Monoclinic K2ZnPbO4 from first principles

This crystal was derived from K2CdPbO4 (P2/m) by replacing Cd by Zn.

How was it computed?
HSE06: hybrid DFT (our DFT code), gave the structure
r2SCAN: meta-GGA DFT (our DFT code), relaxed for itself
HISS+SOC: hybrid DFT (our DFT code), relaxed for itself

Computing times, on virtual CPUs of a shared AMD EPYC server
Method | k-points | One run
HSE06 (our DFT code) | 4×7×4 | 62 s on 2 CPUs
r2SCAN (our DFT code) | 4×7×4 | 42 s on 1 CPU
mBJ (VASP) | 4×7×4 | not given
HISS+SOC (our DFT code) | 3×5×3 | 2.4 min on 2 CPUs
G0W0@r2SCAN (VASP) | 3×4×2 | not given
evGW@r2SCAN (VASP) | 2×4×2 | not given
One run is the wall time to compute the 8-atom cell from scratch, at fixed geometry with those k-points, plus any analysis of its bands, orbitals and charges, which differs between methods. Semilocal runs correct the energies, forces and stresses of HISS+SOC (our DFT code) for a coarse k-mesh, and a single run's time leaves them out.

HISS is a doubly range-separated hybrid on PBE, with exact exchange only at middle range.

Where are the atoms?
The crystal is monoclinic (P2/m). Its primitive cell in POSCAR format:
K2ZnPbO4
1.0
5.5934 0 0.0212
0 3.3476 0
-1.8373 0 6.0788
O K Zn Pb
4 2 1 1
Direct
0.2339 0 0.6883
0.7661 0 0.3117
0.2643 0.5 0.3192
0.7357 0.5 0.6808
0 0 0
0.5 0.5 0
0.5 0 0.5
0 0.5 0.5

K has 6 O at 2.67 to 2.72 Å; Zn has 6 O at 2.16 to 2.23 Å; Pb has 6 O at 2.12 to 2.25 Å.

What is known of its stability?
At 0 K, HSE06 finds no imaginary vibration at the zone centre.

What does the calculation predict?
Property | HSE06 | r2SCAN | HISS+SOC
Band gap (eV) | 2.69 | 1.52 | 3.58
Formation energy (eV/atom) | −1.221 | −1.416 | n/a
Volume per atom (Å³) | 14.24 | 14.24 | 13.92
Bulk modulus (GPa) | n/a | n/a | 100
Harmonic-mean electron mass (m_e) | n/a | 0.369 | 0.380
Harmonic-mean hole mass (m_e) | n/a | 1.43 | 1.28

In HSE06 the gap is indirect. evGW@r2SCAN tends to overestimate gaps. The self-consistent evGW@r2SCAN in the program VASP gives a band gap of 3.18 eV. mBJ in the program VASP disagrees on the harmonic-mean electron mass, giving 0.540 m_e. The machine-learned potential SevenNet-l3i5 disagrees on the bulk modulus, giving 71 GPa.